Computed properties of LaNiNb2O7F (P4/mmm)

This crystal was modelled from LaCuNb2O7Cl (P4/mmm) by replacing Cu by Ni, then replacing Cl by F.

VASP relaxed the cell in r2SCAN, with PBE PAW potentials (O, F, Ni, Nb_sv, La), a 520 eV cutoff, Gaussian smearing of 0.1 eV. That geometry also served for the hybrid HSE06 (VASP). A copy was also relaxed with PBEsol (VASP).

Computing times, on virtual CPUs of a shared AMD EPYC server
Method | k-points | One run
r2SCAN (VASP) | 9×9×3 | not given
r2SCAN (GPAW) | 9×9×3 | 18 min on 8 CPUs
PBEsol (VASP) | 9×9×3 | not given
MS-PBEl (VASP) | 9×9×3 | not given
HSE06 (VASP) | 5×5×2 | not given
PBEsol+DMFT (w2dynamics) | 10×10×4 | not given
One run is the wall time to compute the 12-atom cell from scratch, at fixed geometry with those k-points, plus any analysis of its bands, orbitals and charges, which differs between methods. DMFT's k-points and times are for primitive cells, which can have fewer atoms, and one run covers its bands and all the iterations of its loop.

A machine-learned potential finds that this structure, once disturbed, distorts and gains at least 94 meV per atom. The spins were started parallel, and another order may lie lower.

data_LaNiNb2O7F
_symmetry_space_group_name_H-M 'P4/mmm'
_symmetry_Int_Tables_number 123
_cell_length_a 3.803
_cell_length_b 3.803
_cell_length_c 11.945
_cell_angle_alpha 90
_cell_angle_beta 90
_cell_angle_gamma 90
loop_
_atom_site_label
_atom_site_fract_x
_atom_site_fract_y
_atom_site_fract_z
O1 0.5 0.5 0
O2 0.5 0.5 0.3461
O3 0 0.5 0.1567
F1 0 0 0.5
Ni1 0.5 0.5 0.5
Nb1 0.5 0.5 0.1972
La1 0 0 0

Band gap (eV): r2SCAN gives 1.39, HSE06 gives 3.04, PBEsol gives 0.00
Formation energy (eV/atom): r2SCAN gives −2.802, PBEsol gives −2.528
Spin moment per atom (μB): r2SCAN gives 0.17, HSE06 gives 0.17, PBEsol gives 0.17
Volume per atom (Å³): r2SCAN gives 14.40, PBEsol gives 14.23
Harmonic-mean electron mass (m_e): r2SCAN gives 4.462

In r2SCAN the valence edge is mainly O p; the conduction edge is mainly Ni d. In GPAW, r2SCAN gives a band gap of 1.62 eV. Dynamical mean-field theory (PBEsol+DMFT in w2dynamics; U = 8.9 eV and J = 0.93 eV on Ni d; a static U of 12 eV on F p and 8 eV on O p; no 4f states) describes the paramagnet at 600 K. Such results depend on U and J, and a gap is typically 0.6 eV off. The paramagnet is an insulator, whose states are 39% Ni d just below the gap and 0% just above. It has a gap of about 2.5 eV and unscreened d moments of up to 1.9 μB.

At 0 K, the machine-learned potential MACE-MPA-0 finds it unstable, with imaginary vibration at the zone centre (down to 217i cm⁻¹).